Magnetic moments of Ag2Cr2MnO7 (P-421m)

The starting structure is that of Na2ZnV2O7 (P-421m), with Zn replaced by Mn, V replaced by Cr, and Na replaced by Ag.

VASP relaxed the atoms and the lattice in PBE+U, with PBE PAW potentials (O, Cr_pv, Mn_pv, Ag), a 520 eV cutoff, Gaussian smearing of 0.05 eV, U = 3.7 eV on Cr d, U = 3.9 eV on Mn d and 3×3×5 k-points along the computed cell's own vectors. r2SCAN was run once at that geometry, with no U, from the same starting spins. Its potential for Cr has the 3p shell in the core. The spins are collinear and spin–orbit coupling is left out, so no moment has an orbital part. An atom's moment is the part within a sphere round it, so the atoms' moments needn't add up to the cell's. In a test, such moments on V to Ni lay typically 0.2 to 0.4 μB from measured ordered moments. In a test, a search of spin orders like the one below ended with antiparallel spins for three in four known antiferromagnets, and with parallel ones for seven in eight ferromagnets.

Computing times, on virtual CPUs of a shared Intel Xeon server
Method | k-points | Work | Runs | Total CPU time
PBE+U (VASP) | 3×3×5 | 1 cell of 24 atoms, relaxed | 5 | 7.7 h
r2SCAN (VASP) | 3×3×5 | 1 cell of 24 atoms, fixed geometry | 1 | 56 min
A total includes any relaxation, mostly from another method's geometry, and further runs for band edges, spin states, other properties or references, whose cells and meshes can differ.

A machine-learned potential finds that the relaxed structure, once disturbed, distorts and gains about 46 meV per atom or more. The PBE+U formation energy is against the pure elements, each relaxed by the same method but with no U on Cr or Mn. It includes the fitted corrections of Wang et al. (2021) that the Materials Project uses: −0.687 eV for each O, −1.999 eV for each Cr and −1.668 eV for each Mn. In a test on known compounds, such values lay typically 0.05 eV per atom from measured enthalpies, and over 0.18 in one case of ten. It doesn't show whether the crystal is stable against other compounds.

Net spin moment of the 24-atom cell: PBE+U gives 14.00 μB, r2SCAN gives 13.99 μB
Formation energy: PBE+U gives −1.351 eV/atom
Volume: PBE+U gives 15.51 Å³ per atom

In PBE+U the state given has parallel spins, and a gap at the computed k-points. Its spins started with sizes of 4 μB on Cr and 5 μB on Mn. The crystal was first relaxed from a start with parallel spins, and two other patterns of signs were then tried at that geometry. The first state is the one given. The nearest other had antiparallel spins that cancel, and lay 5 meV per atom of Cr or Mn above it. So small a difference leaves the true order open. The relaxation kept the symmetry of the atoms and their starting spins. Any distortions of under 0.02 Å were then averaged out.

The crystal is tetragonal, P-421m (No. 113), with a = 8.468 Å, c = 5.191 Å. These and the sites are of the conventional cell, and the computed one has 24 atoms.

Element | Site | Position | Spin moment in PBE+U (μB) | Spin moment in r2SCAN (μB)
O | 4e | 0.1426, 0.6426, 0.2318 | −0.09 | −0.04
O | 2c | 1/2, 0, 0.2065 | −0.02 | −0.05
O | 8f | 0.1779, 0.0861, 0.2219 | −0.03 | −0.01
Cr | 4e | 0.3562, 0.1438, 0.0858 | 1.28 | 1.25
Mn | 2a | 0, 0, 0 | 4.50 | 4.31
Ag | 4e | 0.1829, 0.3171, 0.5446 | −0.02 | −0.01